Relaxed structures from a DFT study of Pb on Zr's site in ZrO2 (P21/c)

They can include metastable forms and reference structures, such as a clean host or a free molecule. Learned potentials proposed many of the starting structures, and made any amorphous part.

A periodic cell (O48PbZr23), relaxed in r2SCAN:
72
Lattice="6.0144 -5.2253 -5.2696 6.0144 5.2253 -5.2696 3.4302 0 10.5104" pbc="T T T"
O 8.523 0.866 -7.079
Zr 10.252 -0.224 -6.8
Zr 7.341 -2.825 -6.387
Zr 7.347 2.394 -6.378
O 9.086 -1.746 -6.098
O 10.921 1.263 -5.392
O 6.253 -1.255 -5.158
O 11.411 -1.269 -5.161
O 6.227 3.946 -5.181
O 8.087 -3.416 -4.47
O 8.088 1.759 -4.448
Zr 9.836 -2.39 -4.17
Zr 9.846 2.812 -4.18
Zr 12.069 0.219 -3.759
Zr 6.916 0.221 -3.745
O 8.663 -0.851 -3.469
O 5.334 1.33 -2.754
O 10.492 1.343 -2.763
O 5.311 -3.873 -2.734
O 5.831 -1.347 -2.527
O 10.983 -1.34 -2.535
O 5.803 3.84 -2.514
O 7.693 -4.35 -1.759
O 2.512 0.869 -1.814
O 7.666 0.867 -1.821
O 12.811 0.863 -1.835
Zr 14.544 -0.213 -1.566
Zr 4.247 -0.22 -1.533
Zr 9.405 -0.215 -1.546
Zr 6.487 -2.82 -1.105
Zr 6.49 2.38 -1.103
O 3.065 -1.744 -0.825
O 8.225 -1.737 -0.832
O 8.227 3.473 -0.835
O 4.91 1.262 -0.117
O 10.061 1.27 -0.133
O 5.399 -1.271 0.103
O 10.552 -1.266 0.093
O 7.222 -3.46 0.824
O 7.234 1.742 0.818
O 12.386 1.747 0.8
Zr 8.968 -2.386 1.087
Zr 8.97 2.828 1.087
Pb 0.924 0.184 1.537
Zr 6.049 0.214 1.523
Zr 11.209 0.22 1.504
O 2.734 -0.861 1.817
O 7.789 -0.862 1.797
O 12.937 -0.872 1.785
O 7.791 4.363 1.782
O 9.63 -3.879 2.485
O 9.631 1.345 2.497
O 4.483 1.351 2.516
O 4.986 -1.349 2.748
O 10.114 -1.339 2.721
O 10.114 3.88 2.721
O 6.803 0.869 3.443
Zr 8.537 -0.213 3.717
Zr 3.419 -0.225 3.758
Zr 5.631 -2.836 4.148
Zr 5.622 2.398 4.142
O 7.359 -1.742 4.426
O 7.359 3.475 4.418
O 9.17 -3.931 5.078
O 4.05 1.269 5.144
O 9.199 1.273 5.126
O 4.539 -1.269 5.372
O 6.369 1.74 6.066
Zr 8.112 -2.387 6.344
Zr 8.09 2.817 6.348
Zr 5.192 0.217 6.784
O 6.928 -0.872 7.059

A periodic cell (O48PbZr23, charge +2), relaxed in r2SCAN:
72
Lattice="6.0144 -5.2253 -5.2696 6.0144 5.2253 -5.2696 3.4302 0 10.5104" pbc="T T T"
O 8.508 0.819 -7.073
Zr 10.194 -0.276 -6.754
Zr 7.34 2.371 -6.407
O 9.011 -1.863 -5.945
O 10.896 1.281 -5.407
O 6.298 -1.306 -5.172
O 11.392 -1.263 -5.157
O 6.178 3.87 -5.237
O 8.065 1.779 -4.467
Zr 9.81 2.8 -4.199
Zr 9.926 -2.356 -4.077
Zr 6.919 0.22 -3.758
Zr 12.084 0.238 -3.792
O 8.702 -0.802 -3.488
O 7.992 -3.363 -3.416
O 10.532 1.355 -2.786
O 5.368 -3.945 -2.706
O 5.32 1.32 -2.744
O 5.796 -1.319 -2.552
O 10.996 -1.33 -2.533
O 5.787 3.833 -2.509
O 7.999 -3.951 -2.021
O 7.698 0.943 -1.881
O 12.897 0.958 -1.94
O 2.457 0.867 -1.745
Zr 9.4 -0.181 -1.558
Zr 14.533 -0.239 -1.61
Zr 4.207 -0.197 -1.53
Zr 6.416 -2.746 -1.134
Zr 6.487 2.367 -1.11
O 3.047 -1.756 -0.836
O 8.135 -1.602 -0.805
O 8.164 3.612 -0.831
O 10.097 1.289 -0.161
O 4.883 1.279 -0.095
O 5.379 -1.28 0.085
O 10.524 -1.277 0.072
O 7.32 -3.634 0.572
O 7.28 1.689 0.748
O 12.469 1.66 0.756
Zr 8.944 -2.394 1.008
Zr 8.975 2.827 1.061
Pb 0.812 0.038 1.462
Zr 6.079 0.207 1.5
Zr 11.22 0.208 1.475
O 7.725 -0.976 1.84
O 2.693 -0.808 1.804
O 7.746 4.286 1.821
O 12.891 -0.963 1.875
O 9.609 -3.88 2.434
O 4.559 1.348 2.511
O 9.646 1.326 2.459
O 4.969 -1.344 2.732
O 10.091 -1.34 2.664
O 10.097 3.872 2.698
O 6.852 0.899 3.404
Zr 3.499 -0.25 3.729
Zr 8.525 -0.215 3.704
Zr 10.698 -2.759 3.986
Zr 5.661 -2.84 4.134
Zr 5.639 2.392 4.143
O 7.37 -1.723 4.478
O 7.301 3.539 4.47
O 9.335 -3.943 5.093
O 4.074 1.249 5.112
O 9.192 1.238 5.12
O 4.553 -1.289 5.355
O 6.367 1.698 6.061
Zr 8.056 2.766 6.349
Zr 8.118 -2.38 6.352
Zr 5.173 0.191 6.776
O 6.897 -0.899 7.079

A periodic cell (O48PbZr23, charge -2), relaxed in r2SCAN:
72
Lattice="6.0144 -5.2253 -5.2696 6.0144 5.2253 -5.2696 3.4302 0 10.5104" pbc="T T T"
O 8.482 0.808 -7.07
Zr 10.28 -0.212 -6.823
Zr 7.363 -2.823 -6.387
Zr 7.339 2.392 -6.402
O 9.104 -1.722 -6.153
O 10.943 1.231 -5.351
O 6.274 -1.26 -5.177
O 11.442 -1.269 -5.157
O 8.115 -3.266 -4.501
O 8.072 1.803 -4.438
Zr 9.843 -2.371 -4.204
Zr 9.88 2.795 -4.186
Zr 6.923 0.212 -3.77
Zr 12.068 0.215 -3.751
O 8.704 -0.792 -3.496
O 5.335 1.27 -2.785
O 10.488 1.35 -2.746
O 5.18 -3.769 -2.621
O 5.889 -1.335 -2.551
O 10.976 -1.328 -2.533
O 5.664 3.71 -2.46
O 2.522 0.842 -1.816
O 12.803 0.847 -1.834
O 7.665 0.856 -1.823
O 7.734 -4.35 -1.605
Zr 4.268 -0.246 -1.559
Zr 14.562 -0.22 -1.585
Zr 9.404 -0.214 -1.548
Zr 6.487 -2.851 -1.112
Zr 6.472 2.357 -1.113
O 8.229 3.443 -0.864
O 3.077 -1.769 -0.847
O 8.235 -1.74 -0.846
O 4.908 1.247 -0.131
O 10.062 1.269 -0.135
O 5.417 -1.28 0.074
O 10.546 -1.262 0.093
O 7.23 1.744 0.824
O 12.381 1.765 0.812
O 7.203 -3.422 0.877
Zr 8.975 -2.395 1.077
Zr 8.972 2.821 1.061
Pb 0.952 0.134 1.495
Zr 6.043 0.198 1.525
Zr 11.218 0.219 1.498
O 12.952 -0.836 1.728
O 2.96 -0.861 1.844
O 7.819 -0.837 1.769
O 7.803 4.365 1.763
O 9.66 -3.897 2.439
O 4.499 1.364 2.505
O 9.621 1.354 2.482
O 10.112 -1.351 2.706
O 10.147 3.877 2.655
O 5.148 -1.363 2.76
O 6.82 0.881 3.432
Zr 3.421 -0.225 3.745
Zr 8.543 -0.227 3.71
Zr 5.653 -2.835 4.145
Zr 5.617 2.4 4.13
O 7.356 -1.717 4.43
O 7.26 3.529 4.409
O 9.09 -3.853 4.954
O 9.2 1.221 5.116
O 4.08 1.276 5.145
O 9.556 3.786 5.141
O 4.537 -1.27 5.345
O 6.388 1.729 6.055
Zr 8.157 -2.422 6.342
Zr 8.093 2.814 6.318
Zr 5.21 0.201 6.762
O 6.953 -0.887 7.043

A periodic cell (O48PbZr23, charge -1, atomic moments summing to 0.9 μB), relaxed in r2SCAN:
72
Lattice="6.0144 -5.2253 -5.2696 6.0144 5.2253 -5.2696 3.4302 0 10.5104" pbc="T T T"
O 8.499 0.84 -7.071
Zr 10.265 -0.215 -6.81
Zr 7.349 -2.821 -6.385
Zr 7.338 2.394 -6.382
O 9.093 -1.728 -6.119
O 10.928 1.247 -5.364
O 6.171 3.86 -5.27
O 6.259 -1.254 -5.162
O 11.425 -1.267 -5.154
O 8.101 -3.331 -4.484
O 8.08 1.776 -4.441
Zr 9.839 -2.377 -4.182
Zr 9.862 2.804 -4.176
Zr 6.918 0.219 -3.752
Zr 12.067 0.22 -3.748
O 8.681 -0.821 -3.474
O 5.332 1.301 -2.766
O 5.238 -3.815 -2.667
O 10.488 1.347 -2.748
O 5.857 -1.337 -2.532
O 10.978 -1.333 -2.529
O 5.733 3.775 -2.481
O 2.516 0.86 -1.811
O 7.664 0.866 -1.817
O 12.804 0.855 -1.828
O 7.711 -4.345 -1.675
Zr 14.55 -0.218 -1.57
Zr 4.253 -0.232 -1.54
Zr 9.4 -0.214 -1.541
Zr 6.484 -2.836 -1.103
Zr 6.478 2.37 -1.105
O 3.066 -1.751 -0.826
O 8.224 -1.734 -0.83
O 8.225 3.461 -0.84
O 4.906 1.258 -0.122
O 10.058 1.27 -0.127
O 5.402 -1.272 0.097
O 10.547 -1.264 0.097
O 7.227 1.745 0.827
O 12.379 1.758 0.812
O 7.209 -3.438 0.858
Zr 8.968 -2.388 1.087
Zr 8.967 2.826 1.081
Pb 0.953 0.165 1.518
Zr 6.045 0.21 1.528
Zr 11.21 0.222 1.507
O 2.832 -0.875 1.845
O 12.94 -0.855 1.76
O 7.799 -0.85 1.789
O 7.795 4.367 1.777
O 9.644 -3.887 2.466
O 9.621 1.35 2.496
O 4.485 1.356 2.512
O 10.11 -1.342 2.719
O 10.127 3.878 2.693
O 5.053 -1.355 2.759
O 6.805 0.874 3.443
Zr 8.535 -0.22 3.719
Zr 3.419 -0.228 3.758
Zr 5.614 2.4 4.14
Zr 5.64 -2.836 4.154
O 7.35 -1.726 4.433
O 7.307 3.496 4.413
O 9.121 -3.883 5.013
O 9.194 1.248 5.125
O 4.06 1.272 5.149
O 4.536 -1.269 5.365
O 6.374 1.735 6.064
Zr 8.131 -2.404 6.348
Zr 8.089 2.817 6.338
Zr 5.2 0.211 6.779
O 6.937 -0.879 7.057

A periodic cell (O48PbZr23, charge +1, atomic moments summing to 0.9 μB), relaxed in r2SCAN:
72
Lattice="6.0144 -5.2253 -5.2696 6.0144 5.2253 -5.2696 3.4302 0 10.5104" pbc="T T T"
O 8.472 0.776 -7.045
Zr 10.209 -0.267 -6.769
Zr 7.332 2.377 -6.411
O 9.005 -1.892 -5.939
O 10.915 1.254 -5.411
O 6.139 3.817 -5.307
O 6.31 -1.311 -5.166
O 11.384 -1.277 -5.147
O 8.046 1.828 -4.443
Zr 9.848 2.779 -4.227
Zr 9.898 -2.358 -4.07
Zr 6.911 0.229 -3.77
Zr 12.084 0.239 -3.797
O 8.708 -0.763 -3.53
O 7.967 -3.142 -3.025
O 5.312 1.323 -2.751
O 10.522 1.347 -2.785
O 5.275 -3.885 -2.686
O 5.798 -1.288 -2.563
O 10.977 -1.336 -2.537
O 5.749 3.817 -2.497
O 7.939 -4.126 -1.882
O 7.677 0.92 -1.866
O 12.878 0.921 -1.926
O 2.443 0.848 -1.747
Zr 9.395 -0.177 -1.564
Zr 14.545 -0.244 -1.609
Zr 4.209 -0.206 -1.538
Zr 6.454 -2.753 -1.194
Zr 6.469 2.374 -1.122
O 3.064 -1.787 -0.869
O 8.183 3.591 -0.867
O 8.171 -1.635 -0.828
O 10.084 1.283 -0.164
O 4.872 1.275 -0.098
O 5.403 -1.282 0.053
O 10.525 -1.272 0.076
O 7.271 -3.559 0.653
O 7.263 1.708 0.748
O 12.444 1.673 0.775
Zr 8.936 -2.396 1.01
Zr 8.97 2.822 1.049
Pb 0.903 0.048 1.427
Zr 6.071 0.202 1.482
Zr 11.21 0.205 1.482
O 7.757 -0.924 1.803
O 2.898 -0.784 1.765
O 7.755 4.295 1.799
O 12.871 -0.965 1.869
O 9.613 -3.886 2.408
O 4.552 1.341 2.511
O 9.636 1.335 2.456
O 5.074 -1.366 2.741
O 10.078 -1.343 2.665
O 10.107 3.87 2.67
O 6.848 0.907 3.399
Zr 3.556 -0.283 3.72
Zr 8.515 -0.215 3.704
Zr 10.68 -2.766 3.979
Zr 5.68 -2.861 4.136
Zr 5.632 2.396 4.147
O 7.371 -1.724 4.464
O 7.258 3.567 4.467
O 9.244 -3.889 5.013
O 4.086 1.237 5.112
O 9.188 1.216 5.12
O 4.564 -1.304 5.348
O 6.379 1.701 6.056
Zr 8.065 2.795 6.341
Zr 8.133 -2.402 6.358
Zr 5.186 0.19 6.768
O 6.906 -0.893 7.063

A periodic cell (O96PbZr47), relaxed in r2SCAN:
144
Lattice="-4.2916 10.4506 -5.2504 -4.2916 -10.4506 -5.2504 -6.8758 0 10.5295" pbc="T T T"
Pb -7.663 0.183 -8.964
O -8.801 -1.384 -7.742
O -6.93 -4.357 -7.054
O -6.903 0.875 -6.988
Zr -10.36 -0.22 -6.752
Zr -8.106 -2.84 -6.336
Zr -8.113 2.404 -6.331
O -6.371 -1.746 -6.066
O -6.378 3.492 -6.058
O -4.567 -9.151 -5.42
O -4.532 -3.952 -5.366
O -4.528 1.274 -5.353
O -4.533 6.497 -5.366
O -9.691 1.268 -5.347
O -9.205 -1.268 -5.12
O -7.359 -3.483 -4.417
O -7.369 1.76 -4.404
O -7.372 6.966 -4.425
Zr -5.624 -7.615 -4.151
Zr -10.777 -2.395 -4.132
Zr -5.625 -2.394 -4.145
Zr -5.628 2.839 -4.139
Zr -5.65 8.044 -4.142
Zr -8.543 -5.01 -3.715
Zr -3.386 -5.007 -3.727
Zr -8.543 0.22 -3.713
Zr -3.391 0.227 -3.723
Zr -8.55 5.441 -3.712
Zr -3.39 5.447 -3.726
O -6.808 -6.095 -3.438
O -11.958 -0.87 -3.427
O -6.807 -0.866 -3.44
O -6.811 4.362 -3.434
O -4.994 -9.096 -2.712
O -10.115 -3.881 -2.724
O -4.966 -3.881 -2.736
O -10.119 1.343 -2.72
O -4.972 1.348 -2.731
O -4.971 6.558 -2.734
O -4.48 -6.571 -2.506
O -9.634 -1.345 -2.495
O -4.484 -1.343 -2.507
O -9.633 3.878 -2.495
O -4.484 3.882 -2.506
O -7.791 -4.361 -1.794
O -2.639 -4.355 -1.802
O -12.947 0.865 -1.787
O -7.795 0.863 -1.788
O -2.648 0.873 -1.809
O -7.795 6.094 -1.791
Zr -6.057 -5.447 -1.516
Zr -11.211 -0.219 -1.502
Zr -6.057 -0.218 -1.515
Zr -6.059 5.007 -1.513
Zr -8.967 -2.83 -1.09
Zr -3.826 -2.833 -1.101
Zr -8.973 2.39 -1.084
Zr -3.826 2.398 -1.093
Zr -8.976 7.618 -1.085
O -7.238 -6.971 -0.806
O -12.39 -1.747 -0.797
O -7.234 -1.746 -0.81
O -2.09 -1.747 -0.82
O -7.239 3.479 -0.808
O -2.093 3.489 -0.819
O -7.243 8.704 -0.801
O -10.54 -3.962 -0.1
O -5.4 -3.96 -0.106
O -10.547 1.267 -0.09
O -5.398 1.267 -0.104
O -10.547 6.493 -0.092
O -5.394 6.491 -0.101
O -10.06 -6.495 0.13
O -4.915 -6.494 0.127
O -10.056 -1.272 0.13
O -4.911 -1.268 0.123
O -10.058 3.958 0.136
O -4.915 3.957 0.124
O -8.221 -8.708 0.836
O -13.375 -3.474 0.848
O -8.22 -3.481 0.835
O -8.222 1.741 0.839
O -3.074 1.748 0.826
O -13.381 1.809 0.826
O -8.221 6.968 0.839
Zr -6.489 -7.623 1.118
Zr -11.618 -2.416 1.116
Zr -6.486 -2.393 1.115
Zr -11.631 2.836 1.129
Zr -6.488 2.828 1.114
Zr -9.396 -5.01 1.541
Zr -9.405 0.216 1.546
Zr -4.251 0.219 1.533
Zr -9.4 5.444 1.545
O -7.665 -6.096 1.822
O -12.723 -0.869 1.847
O -7.667 -0.867 1.82
O -2.522 -0.871 1.82
O -12.81 4.372 1.832
O -7.665 4.356 1.821
O -10.971 -3.887 2.534
O -5.828 -3.881 2.527
O -5.825 1.344 2.524
O -10.971 1.35 2.545
O -10.972 6.572 2.536
O -10.497 -6.566 2.754
O -10.475 -1.35 2.774
O -5.343 -1.346 2.753
O -10.49 3.887 2.766
O -5.341 3.878 2.751
O -10.496 9.105 2.759
O -8.648 -4.36 3.465
O -8.651 0.868 3.469
O -3.505 0.864 3.462
O -8.646 6.092 3.468
Zr -6.914 -5.447 3.748
Zr -6.916 -0.219 3.744
Zr -6.911 5.004 3.741
Zr -12.071 -5.441 3.753
Zr -12.036 -0.221 3.786
Zr -12.07 5.011 3.755
Zr -9.835 -8.05 4.156
Zr -9.826 -2.837 4.174
Zr -9.829 2.399 4.174
Zr -4.682 2.394 4.163
Zr -9.828 7.616 4.169
O -8.09 -6.969 4.449
O -8.094 3.482 4.448
O -8.093 -1.747 4.452
O -6.254 1.268 5.15
O -10.932 -6.481 5.386
O -10.919 -1.265 5.399
O -5.772 -1.269 5.382
O -10.924 3.96 5.395
O -10.956 9.166 5.366
O -9.08 -3.481 6.097
O -9.08 1.747 6.095
Zr -7.346 -2.393 6.375
Zr -7.347 2.834 6.369
Zr -5.111 0.216 6.791
O -8.534 -0.865 7.073
O -8.531 4.36 7.078
O -6.685 1.345 7.767
Zr -7.791 -0.213 8.988

A periodic cell (O96PbZr47, charge +2), relaxed in r2SCAN:
144
Lattice="-4.2916 10.4506 -5.2504 -4.2916 -10.4506 -5.2504 -6.8758 0 10.5295" pbc="T T T"
Pb -7.754 0.038 -9.033
O -9.196 1.308 -7.934
O -8.789 -1.393 -7.742
O -6.587 1.261 -7.226
O -6.918 -4.332 -7.063
Zr -10.382 -0.228 -6.734
Zr -8.111 -2.846 -6.325
Zr -8.159 2.485 -6.328
O -6.421 -1.616 -6.064
O -6.441 3.604 -6.004
O -4.532 -3.958 -5.372
O -4.5 1.25 -5.359
O -4.534 6.481 -5.361
O -9.691 1.288 -5.346
O -9.211 -1.266 -5.12
O -7.272 1.611 -4.596
O -7.336 -3.491 -4.446
O -7.382 6.921 -4.44
Zr -5.626 2.835 -4.161
Zr -5.611 -7.605 -4.139
Zr -10.78 -2.385 -4.12
Zr -5.625 -2.381 -4.145
Zr -5.695 7.996 -4.146
Zr -8.544 -5.004 -3.722
Zr -3.372 -4.996 -3.726
Zr -8.535 0.213 -3.723
Zr -3.387 0.223 -3.724
Zr -8.565 5.422 -3.688
Zr -3.396 5.437 -3.731
O -6.815 -6.11 -3.439
O -11.966 -0.855 -3.403
O -6.825 -0.903 -3.408
O -6.856 4.281 -3.391
O -10.112 -3.877 -2.727
O -4.971 -3.869 -2.741
O -10.115 1.335 -2.712
O -4.951 1.348 -2.737
O -4.977 6.547 -2.731
O -4.507 -6.538 -2.51
O -9.635 -1.334 -2.493
O -4.482 -1.332 -2.516
O -9.661 3.867 -2.471
O -4.474 3.884 -2.511
O -7.793 -4.342 -1.808
O -2.633 -4.324 -1.828
O -7.758 0.914 -1.842
O -2.606 0.9 -1.831
O -7.784 6.095 -1.799
O -12.984 0.872 -1.696
Zr -6.083 -5.428 -1.515
Zr -11.218 -0.207 -1.488
Zr -6.051 -0.216 -1.515
Zr -6.057 4.989 -1.509
Zr -8.966 -2.812 -1.091
Zr -3.848 -2.834 -1.112
Zr -8.962 2.384 -1.079
Zr -3.81 2.401 -1.1
Zr -8.981 7.6 -1.086
O -7.249 -6.951 -0.779
O -12.404 -1.742 -0.79
O -7.241 -1.727 -0.792
O -2.127 -1.736 -0.816
O -7.246 3.487 -0.782
O -2.054 3.483 -0.804
O -7.254 8.704 -0.786
O -12.443 3.372 -0.641
O -5.409 -3.97 -0.099
O -10.546 -3.944 -0.101
O -10.569 1.283 -0.061
O -5.365 1.273 -0.106
O -10.55 6.474 -0.09
O -5.391 6.492 -0.098
O -10.053 -6.48 0.121
O -4.916 -6.507 0.137
O -10.064 -1.263 0.13
O -4.907 -1.273 0.123
O -4.898 3.952 0.121
O -10.057 3.954 0.156
O -8.21 -3.493 0.838
O -8.203 1.725 0.825
O -3.006 1.704 0.805
O -8.219 6.978 0.844
O -8.228 -8.715 0.855
O -13.389 -3.458 0.85
Zr -6.504 -7.636 1.133
Zr -11.629 -2.427 1.095
Zr -6.472 -2.405 1.121
Zr -6.473 2.827 1.117
Zr -11.528 2.867 1.228
Zr -9.388 -4.996 1.526
Zr -9.36 0.205 1.538
Zr -4.238 0.213 1.529
Zr -9.374 5.458 1.548
O -7.648 -0.884 1.827
O -2.512 -0.891 1.839
O -12.748 -0.817 1.842
O -12.77 4.406 1.831
O -7.656 4.353 1.823
O -7.713 -6.156 1.897
O -13.465 1.856 1.922
O -10.963 -3.886 2.526
O -5.853 -3.916 2.546
O -5.807 1.336 2.519
O -10.958 6.574 2.534
O -10.889 1.346 2.556
O -10.515 -6.555 2.719
O -5.327 3.879 2.746
O -10.48 -1.359 2.761
O -5.321 -1.365 2.752
O -10.468 3.886 2.777
O -10.498 9.105 2.751
O -8.669 -4.417 3.495
O -8.622 0.85 3.475
O -3.482 0.886 3.453
O -8.634 6.087 3.469
Zr -12.086 -5.421 3.749
Zr -6.893 -0.227 3.745
Zr -6.892 5.012 3.732
Zr -6.944 -5.487 3.788
Zr -11.941 -0.253 3.771
Zr -12.077 5.032 3.762
Zr -9.892 -7.976 4.039
Zr -9.803 -2.855 4.177
Zr -9.794 2.384 4.187
Zr -4.682 2.397 4.164
Zr -9.824 7.597 4.152
O -8.077 -1.769 4.44
O -8.081 3.484 4.439
O -11.256 -9.164 5.142
O -6.244 1.267 5.147
O -11.007 9.097 5.317
O -10.885 -6.512 5.387
O -10.902 -1.29 5.388
O -5.764 -1.272 5.385
O -10.933 3.939 5.392
O -9.077 -3.48 6.088
O -9.066 1.736 6.086
Zr -7.356 2.84 6.338
Zr -7.335 -2.405 6.366
Zr -5.117 0.204 6.798
O -8.534 -0.884 7.078
O -8.536 4.365 7.076
O -6.697 1.354 7.745
Zr -7.804 -0.241 8.958

A periodic cell (O96PbZr47, charge -2), relaxed in r2SCAN:
144
Lattice="-4.2916 10.4506 -5.2504 -4.2916 -10.4506 -5.2504 -6.8758 0 10.5295" pbc="T T T"
Pb -7.624 0.129 -9
O -8.96 -1.515 -7.673
O -6.938 -4.37 -7.059
Zr -10.351 -0.214 -6.763
O -6.876 0.88 -6.818
Zr -8.131 -2.865 -6.342
Zr -8.13 2.373 -6.328
O -6.381 -1.779 -6.088
O -6.385 3.495 -6.056
O -4.658 -9.064 -5.532
O -4.533 -3.947 -5.367
O -4.545 6.434 -5.366
O -9.703 1.245 -5.289
O -4.503 1.276 -5.336
O -9.209 -1.277 -5.097
O -7.37 -3.49 -4.404
O -7.389 6.96 -4.429
O -7.409 1.801 -4.34
Zr -5.636 -2.398 -4.159
Zr -5.666 8.035 -4.162
Zr -5.596 -7.65 -4.144
Zr -10.778 -2.393 -4.131
Zr -5.635 2.828 -4.145
Zr -8.535 -5.029 -3.716
Zr -3.383 -5.002 -3.727
Zr -8.556 0.218 -3.703
Zr -3.397 0.225 -3.725
Zr -8.549 5.432 -3.722
Zr -3.394 5.435 -3.737
O -6.814 -0.861 -3.455
O -6.8 -6.109 -3.44
O -11.948 -0.866 -3.418
O -6.811 4.365 -3.44
O -4.981 6.493 -2.759
O -10.11 -3.888 -2.73
O -4.978 -3.88 -2.746
O -10.133 1.342 -2.692
O -4.99 1.336 -2.737
O -5.145 -8.992 -2.583
O -4.438 -6.543 -2.516
O -9.639 -1.354 -2.487
O -4.503 -1.348 -2.524
O -9.623 3.873 -2.505
O -4.489 3.856 -2.514
O -7.792 -4.382 -1.791
O -2.643 -4.348 -1.801
O -12.954 0.849 -1.764
O -7.812 0.838 -1.765
O -2.671 0.865 -1.819
O -7.797 6.087 -1.79
Zr -6.047 -5.466 -1.53
Zr -11.218 -0.23 -1.487
Zr -6.059 -0.221 -1.522
Zr -6.058 4.998 -1.526
Zr -8.964 -2.844 -1.097
Zr -3.847 -2.833 -1.111
Zr -8.979 2.382 -1.076
Zr -3.82 2.393 -1.094
Zr -8.966 7.624 -1.084
O -7.23 -6.988 -0.813
O -12.395 -1.761 -0.798
O -7.232 -1.768 -0.83
O -2.212 -1.691 -0.821
O -7.237 3.459 -0.823
O -2.126 3.518 -0.815
O -7.259 8.711 -0.783
O -10.524 -3.985 -0.106
O -5.417 -3.973 -0.111
O -10.551 1.256 -0.076
O -5.406 1.263 -0.112
O -10.541 6.499 -0.09
O -5.407 6.481 -0.105
O -10.052 -6.504 0.131
O -4.919 -6.5 0.12
O -10.043 -1.285 0.123
O -4.938 -1.27 0.117
O -10.03 3.97 0.124
O -4.923 3.954 0.117
O -8.222 -8.697 0.847
O -8.226 -3.474 0.837
O -8.231 1.743 0.846
O -3.088 1.758 0.833
O -13.362 1.979 0.807
O -8.222 6.967 0.848
O -13.396 -3.45 0.862
Zr -6.482 -7.63 1.122
Zr -11.597 -2.43 1.125
Zr -6.49 -2.397 1.11
Zr -6.493 2.819 1.107
Zr -11.629 2.851 1.107
Zr -9.389 -5.019 1.543
Zr -4.253 0.215 1.523
Zr -9.424 0.199 1.565
Zr -9.398 5.443 1.554
O -7.644 -6.074 1.793
O -2.537 -0.855 1.794
O -7.645 -0.85 1.801
O -12.773 4.431 1.806
O -7.658 4.355 1.811
O -12.495 -0.854 1.875
O -10.97 -3.895 2.538
O -5.817 -3.88 2.517
O -5.833 1.347 2.513
O -10.967 6.583 2.54
O -10.957 1.366 2.563
O -5.34 -1.356 2.742
O -5.338 3.87 2.748
O -10.474 9.113 2.711
O -10.49 -6.565 2.757
O -10.316 -1.371 2.808
O -10.479 3.896 2.773
O -8.633 -4.355 3.456
O -3.553 0.822 3.479
O -8.631 0.871 3.472
O -8.645 6.067 3.477
Zr -6.892 -5.434 3.736
Zr -6.904 -0.218 3.734
Zr -6.912 4.997 3.737
Zr -12.078 -5.446 3.758
Zr -12.048 -0.224 3.787
Zr -12.079 4.994 3.754
Zr -9.826 -8.043 4.172
Zr -9.809 -2.84 4.18
Zr -9.828 2.395 4.178
Zr -4.674 2.386 4.157
Zr -9.855 7.622 4.164
O -8.048 -6.949 4.383
O -8.082 3.47 4.445
O -8.06 -1.754 4.453
O -6.244 1.268 5.137
O -11.081 9.001 5.195
O -10.933 -6.459 5.376
O -10.93 -1.267 5.397
O -5.753 -1.263 5.368
O -10.912 3.934 5.395
O -9.076 -3.461 6.109
O -9.062 1.738 6.099
Zr -7.331 -2.386 6.37
Zr -7.337 2.826 6.373
Zr -5.106 0.214 6.786
O -8.534 -0.867 7.072
O -8.522 4.356 7.074
O -6.666 1.336 7.734
Zr -7.791 -0.22 8.986
